Monoclinic MgCd4HgSe6 from first principles

This crystal was derived from MgCd4ZnSe6 (Cm; itself made from CdSe by substitution) by replacing Zn by Hg.

VASP relaxed the cell in r2SCAN, with PBE PAW potentials (Mg, Se, Cd, Hg), a 450 eV cutoff, Gaussian smearing of 0.02 eV. That geometry also served for the hybrid HSE06@PBE (GPAW). A copy was also relaxed with PBEsol (VASP).

Computing times, on virtual CPUs of a shared Intel Xeon server
Method | k-points | One run
r2SCAN (VASP) | 6×6×3 | not given
r2SCAN (GPAW) | 6×6×3 | 22 min on 8 CPUs
PBEsol (VASP) | 6×6×3 | not given
GLLB-SC (GPAW) | 6×6×3 | 6.2 min on 2 CPUs
HSE06@PBE (GPAW) | 3×3×2 | 4.6 min on 4 CPUs
One run is the wall time to compute the 12-atom cell from scratch, at fixed geometry with those k-points, plus any analysis of its bands, orbitals and charges, which differs between methods.

Spin-orbit coupling is left out of the properties listed below, though the crystal holds Hg.

The crystal is monoclinic, Cm (No. 8), with a = 15.961 Å, b = 4.332 Å, c = 10.291 Å, β = 105.4°. Its sites are Mg 2a (0.4438, 0, 0.8893); Hg 2a (0.7239, 0, 0.9415); Se 2a (0.8541, 0, 0.8212), 2a (0.2360, 0, 0.0980), 2a (0.5123, 0, 0.1454), 2a (0.9031, 0, 0.4294), 2a (0.1802, 0, 0.4871), 2a (0.5658, 0, 0.7666); Cd 2a (0.3897, 0, 0.2767), 2a (0.1093, 0, 0.2220), 2a (0.0552, 0, 0.6140), 2a (0.7784, 0, 0.5571).

Band gap (eV): r2SCAN gives 1.00, HSE06@PBE gives 1.36, PBEsol gives 0.49
Formation energy (eV/atom): r2SCAN gives −0.782, PBEsol gives −0.604
Volume per atom (Å³): r2SCAN gives 28.59, PBEsol gives 28.03
Harmonic-mean electron mass (m_e): r2SCAN gives 0.100, PBEsol gives 0.056
Harmonic-mean hole mass (m_e): r2SCAN gives 0.29, PBEsol gives 0.18

In r2SCAN the gap is direct; the valence edge is mainly Se p; the conduction edge is mainly Se s, Cd s and Hg s.

At 0 K, the machine-learned potential PET-OMAD-S+D3(BJ) finds no imaginary vibration in a supercell of 24 atoms.